Relaxed structures: HfTi2C3

In HfTi2C3, one Hf atom in 4 was replaced by Na, Sc or Zr. All runs used one cell of 24 atoms, in which the atoms and the lattice relaxed.

HfTi2C3 (P-3m1), relaxed in r2SCAN (VASP):
{"group": "P-3m1", "cell": {"a": 3.145, "c": 7.673}, "sites": [["C", "1a", 0, 0, 0], ["C", "2d", "1/3", "2/3", 0.3225], ["Hf", "1b", 0, 0, 0.5], ["Ti", "2d", "1/3", "2/3", 0.8391]]}

Na substituting for Hf in HfTi2C3 (P-3m1), 1 in 4, relaxed in r2SCAN (VASP):
{"group": "P-3m1", "cell": {"a": 6.282, "c": 7.724}, "sites": [["C", "1a", 0, 0, 0], ["C", "2d", "1/3", "2/3", 0.6754], ["C", "3e", 0, 0.5, 0], ["C", "6i", 0.1723, 0.3446, 0.3131], ["Hf", "3f", 0, 0.5, 0.5], ["Na", "1b", 0, 0, 0.5], ["Ti", "2d", "1/3", "2/3", 0.1578], ["Ti", "6i", 0.1648, 0.3296, 0.8361]]}

Na substituting for Hf in HfTi2C3 (P-3m1), 1 in 4, relaxed in PBE (VASP):
{"group": "P-3m1", "cell": {"a": 6.289, "c": 7.737}, "sites": [["C", "1a", 0, 0, 0], ["C", "2d", "1/3", "2/3", 0.6764], ["C", "3e", 0, 0.5, 0], ["C", "6i", 0.1722, 0.3443, 0.3125], ["Hf", "3f", 0, 0.5, 0.5], ["Na", "1b", 0, 0, 0.5], ["Ti", "2d", "1/3", "2/3", 0.1574], ["Ti", "6i", 0.1649, 0.3299, 0.8367]]}

Sc substituting for Hf in HfTi2C3 (P-3m1), 1 in 4, relaxed in r2SCAN (VASP):
{"group": "P-3m1", "cell": {"a": 6.287, "c": 7.671}, "sites": [["C", "1a", 0, 0, 0], ["C", "2d", "1/3", "2/3", 0.6773], ["C", "3e", 0, 0.5, 0], ["C", "6i", 0.1678, 0.3355, 0.3206], ["Hf", "3f", 0, 0.5, 0.5], ["Sc", "1b", 0, 0, 0.5], ["Ti", "2d", "1/3", "2/3", 0.1604], ["Ti", "6i", 0.1662, 0.3323, 0.8382]]}

Sc substituting for Hf in HfTi2C3 (P-3m1), 1 in 4, relaxed in PBE (VASP):
{"group": "P-3m1", "cell": {"a": 6.293, "c": 7.677}, "sites": [["C", "1a", 0, 0, 0], ["C", "2d", "1/3", "2/3", 0.6782], ["C", "3e", 0, 0.5, 0], ["C", "6i", 0.1675, 0.3349, 0.3201], ["Hf", "3f", 0, 0.5, 0.5], ["Sc", "1b", 0, 0, 0.5], ["Ti", "2d", "1/3", "2/3", 0.1601], ["Ti", "6i", 0.1662, 0.3323, 0.8386]]}

Zr substituting for Hf in HfTi2C3 (P-3m1), 1 in 4, relaxed in r2SCAN (VASP):
{"group": "P-3m1", "cell": {"a": 6.299, "c": 7.685}, "sites": [["C", "1a", 0, 0, 0], ["C", "2d", "1/3", "2/3", 0.6775], ["C", "3e", 0, 0.5, 0], ["C", "6i", 0.1677, 0.3354, 0.3213], ["Hf", "3f", 0, 0.5, 0.5], ["Ti", "2d", "1/3", "2/3", 0.1603], ["Ti", "6i", 0.1668, 0.3336, 0.8394], ["Zr", "1b", 0, 0, 0.5]]}

Zr substituting for Hf in HfTi2C3 (P-3m1), 1 in 4, relaxed in PBE (VASP):
{"group": "P-3m1", "cell": {"a": 6.307, "c": 7.689}, "sites": [["C", "1a", 0, 0, 0], ["C", "2d", "1/3", "2/3", 0.6783], ["C", "3e", 0, 0.5, 0], ["C", "6i", 0.1675, 0.3351, 0.3206], ["Hf", "3f", 0, 0.5, 0.5], ["Ti", "2d", "1/3", "2/3", 0.16], ["Ti", "6i", 0.1668, 0.3335, 0.8396], ["Zr", "1b", 0, 0, 0.5]]}
